Relaxed structures: Li2HgBr4

In Li2HgBr4, one Hg atom in 4 was replaced by Ga, In or Sb. All runs used one cell of 28 atoms, in which the atoms and the lattice relaxed.

Li2HgBr4 (P-42m), relaxed in r2SCAN:
{"group": "P-42m", "cell": {"a": 5.928, "c": 5.811}, "sites": [["Br", "4n", 0.2376, 0.2376, 0.2439], ["Hg", "1b", 0.5, 0.5, 0.5], ["Li", "2e", 0, 0.5, 0]]}

Li2HgBr4 (P-42m), relaxed in PBEsol:
{"group": "P-42m", "cell": {"a": 5.88, "c": 5.725}, "sites": [["Br", "4n", 0.2355, 0.2355, 0.2463], ["Hg", "1b", 0.5, 0.5, 0.5], ["Li", "2e", 0, 0.5, 0]]}

Li2HgBr4 (P-42m), relaxed in r2SCAN+D3(BJ)-ATM:
{"group": "P-42m", "cell": {"a": 5.858, "c": 5.773}, "sites": [["Br", "4n", 0.2341, 0.2341, 0.2453], ["Hg", "1b", 0.5, 0.5, 0.5], ["Li", "2e", 0, 0.5, 0]]}

Ga substituting for Hg in Li2HgBr4 (P-42m), 1 in 4, spin-polarized, relaxed in r2SCAN:
{"group": "I-42m", "cell": {"a": 11.87, "c": 11.594}, "sites": [["Br", "8i", 0.1169, 0.1169, 0.1144], ["Br", "8i", 0.1326, 0.1326, 0.6293], ["Br", "16j", 0.1339, 0.3608, 0.3684], ["Ga", "2a", 0, 0, 0], ["Hg", "2b", 0, 0, 0.5], ["Hg", "4c", 0, 0.5, 0], ["Li", "16j", 0.0071, 0.2552, 0.7479]]}

Ga substituting for Hg in Li2HgBr4 (P-42m), 1 in 4, spin-polarized, relaxed in PBEsol:
{"group": "I-42m", "cell": {"a": 11.711, "c": 11.459}, "sites": [["Br", "8i", 0.1209, 0.1209, 0.1166], ["Br", "8i", 0.1348, 0.1348, 0.6284], ["Br", "16j", 0.1346, 0.3619, 0.3711], ["Ga", "2a", 0, 0, 0], ["Hg", "2b", 0, 0, 0.5], ["Hg", "4c", 0, 0.5, 0], ["Li", "16j", 0.0048, 0.2534, 0.7486]]}

In substituting for Hg in Li2HgBr4 (P-42m), 1 in 4, spin-polarized, relaxed in r2SCAN:
{"group": "I-42m", "cell": {"a": 11.846, "c": 11.797}, "sites": [["Br", "8i", 0.1307, 0.1307, 0.628], ["Br", "8i", 0.1351, 0.1351, 0.1348], ["Br", "16j", 0.129, 0.3674, 0.8725], ["Hg", "2b", 0, 0, 0.5], ["Hg", "4c", 0, 0.5, 0], ["In", "2a", 0, 0, 0], ["Li", "16j", 0.001, 0.252, 0.2537]]}

In substituting for Hg in Li2HgBr4 (P-42m), 1 in 4, spin-polarized, relaxed in PBEsol:
{"group": "I-42m", "cell": {"a": 11.732, "c": 11.632}, "sites": [["Br", "8i", 0.1322, 0.1322, 0.6268], ["Br", "8i", 0.1363, 0.1363, 0.1333], ["Br", "16j", 0.1305, 0.3661, 0.8736], ["Hg", "2b", 0, 0, 0.5], ["Hg", "4c", 0, 0.5, 0], ["In", "2a", 0, 0, 0], ["Li", "16j", 0.0006, 0.2523, 0.2539]]}

Sb substituting for Hg in Li2HgBr4 (P-42m), 1 in 4, spin-polarized, relaxed in r2SCAN:
{"group": "I-42m", "cell": {"a": 11.702, "c": 12.251}, "sites": [["Br", "8i", 0.1281, 0.1281, 0.6565], ["Br", "8i", 0.1357, 0.1357, 0.1173], ["Br", "16j", 0.1269, 0.3662, 0.3726], ["Hg", "2a", 0, 0, 0], ["Hg", "4c", 0, 0.5, 0], ["Li", "16j", 0.0052, 0.2548, 0.237], ["Sb", "2b", 0, 0, 0.5]]}

Sb substituting for Hg in Li2HgBr4 (P-42m), 1 in 4, spin-polarized, relaxed in PBEsol:
{"group": "I-42m", "cell": {"a": 11.619, "c": 11.983}, "sites": [["Br", "8i", 0.1324, 0.1324, 0.6456], ["Br", "8i", 0.135, 0.135, 0.1224], ["Br", "16j", 0.1305, 0.3637, 0.3735], ["Hg", "2a", 0, 0, 0], ["Hg", "4c", 0, 0.5, 0], ["Li", "16j", 0.0039, 0.256, 0.2396], ["Sb", "2b", 0, 0, 0.5]]}

Sb substituting for Hg in Li2HgBr4 (P-42m), 1 in 4, spin-polarized, relaxed in r2SCAN+D3(BJ)-ATM:
{"group": "I-42m", "cell": {"a": 11.558, "c": 12.18}, "sites": [["Br", "8i", 0.13, 0.13, 0.6558], ["Br", "8i", 0.1375, 0.1375, 0.1166], ["Br", "16j", 0.1284, 0.3638, 0.3734], ["Hg", "2a", 0, 0, 0], ["Hg", "4c", 0, 0.5, 0], ["Li", "16j", 0.0052, 0.2551, 0.2367], ["Sb", "2b", 0, 0, 0.5]]}
